Cubic Y2Sc6C from first principles

This crystal was modelled from Y2Sc6O (Fm-3m) by replacing O by C.

How was it computed?
The DFT code relaxed the cell in PBEsol, with the DFT code's soft PAW datasets, plane waves to 420 eV, Gaussian smearing of 0.1 eV. A copy was also relaxed with the machine-learned potential SevenNet-0.

Computing times, on virtual CPUs of a shared Intel Xeon server
Method | k-points | One run
PBEsol | 6×6×6 | 33 s on 1 CPU
r2SCAN | 6×6×6 | 50 s on 1 CPU
HSE06 | 6×6×6 | 2 min on 6 CPUs
SevenNet-0 | n/a | under 1 s on 1 CPU
One run is the wall time to compute the 9-atom cell from scratch, at fixed geometry with those k-points, plus any analysis of its bands, orbitals and charges, which differs between methods.

The formation energy's elemental references include diamond-cubic C. The resistivity is only the part that phonons cause in a perfect, ordered crystal, by the Boltzmann equation with harmonic phonons and no thermal expansion. In tests, half of 74 compounds measured 1.1 to 2 times r2SCAN's value, or 1.2 to 2.1 times PBEsol's, in part from their defects. A quarter measured more, carbides often several times as much, and a few about a third less than was computed. With a mean free path under about 3 nm a real metal's resistivity begins to saturate. That is left out, and may be why PBEsol puts titanium's and vanadium's about 25% high. Vanadium's is 60% high in r2SCAN, which makes its coupling too strong.

Where are the atoms?
The crystal is cubic (Fm-3m). Its primitive cell in extended XYZ format, in Å:
9
Lattice="0 4.7027 4.7027 4.7027 0 4.7027 4.7027 4.7027 0" pbc="T T T"
C 0 0 0
Sc 2.263 4.703 4.703
Sc 7.142 4.703 4.703
Sc 4.703 2.263 4.703
Sc 4.703 7.142 4.703
Sc 4.703 4.703 2.263
Sc 4.703 4.703 7.142
Y 2.351 2.351 2.351
Y 7.054 7.054 7.054

What does the calculation predict?
Property | PBEsol | SevenNet-0
Formation energy (eV/atom) | −0.061 | −0.126
Volume per atom (Å³) | 23.11 | 24.59
Resistivity from phonons at 300 K (mean over directions), in μΩ cm | 94.5 | n/a
Bulk modulus (GPa) | 50 | 54

It has no band gap in PBEsol, and the states at the Fermi level are mainly Sc d and Y d. It has none in HSE06 either.

What is known of its stability?
At 0 K, PBEsol finds no imaginary vibration in a supercell of 72 atoms.